Sc8TeSe7 (C2/m)

This crystal was derived from ScTe (P63/mmc) by replacing 87.5% of the Te by Se in an ordered pattern.

The geometry is from r2SCAN (VASP, 450 eV cutoff) under symmetry constraints. Values from PBEsol (VASP) and the machine-learned potential PET-MAD-S 1.6 follow a separate relaxation.

Computing times, on virtual CPUs of a shared Intel Xeon server
Method | k-points | One run
r2SCAN (VASP) | 8×8×8 | 9.6 min on 16 CPUs
PBEsol (VASP) | 8×8×8 | 4.7 min on 16 CPUs
PET-MAD-S 1.6 | n/a | under 1 s on 1 CPU
One run is the wall time to compute the 16-atom cell from scratch, at fixed geometry with those k-points, plus any analysis of its bands, orbitals and charges, which differs between methods.

The density of states is a broadened average over interpolated bands, and can be 20% or more from the value at the Fermi level itself.

Formation energy (eV/atom): r2SCAN gives −1.752, PBEsol gives −1.620, PET-MAD-S 1.6 gives −1.758
Volume per atom (Å³): r2SCAN gives 21.16, PBEsol gives 20.37, PET-MAD-S 1.6 gives 21.00
Bulk modulus (GPa): PET-MAD-S 1.6 gives 86
Density of states within 0.4 eV of E_F (states/eV per atom): r2SCAN gives 0.55, PBEsol gives 0.54

It has no band gap in r2SCAN, and the states at the Fermi level are mainly Sc d.

At 0 K, PET-MAD-S 1.6 finds no imaginary vibration in a supercell of 64 atoms. Its r2SCAN energy of mixing from ScTe and ScSe in the P63/mmc structure is +25 meV/atom.

The crystal is monoclinic, C2/m (No. 12), with a = 26.961 Å, b = 3.856 Å, c = 6.726 Å, β = 104.4°. Its sites are Sc 4i (0.0643, 0, 0.758), 4i (0.5615, 0, 0.206), 4i (0.3076, 0, 0.632), 4i (0.8074, 0, 0.147); Se 4i (0.2485, 0, 0.247), 2a (0, 0, 0), 4i (0.1255, 0, 0.459), 4i (0.3705, 0, 0.035); Te 2d (0, 1/2, 1/2).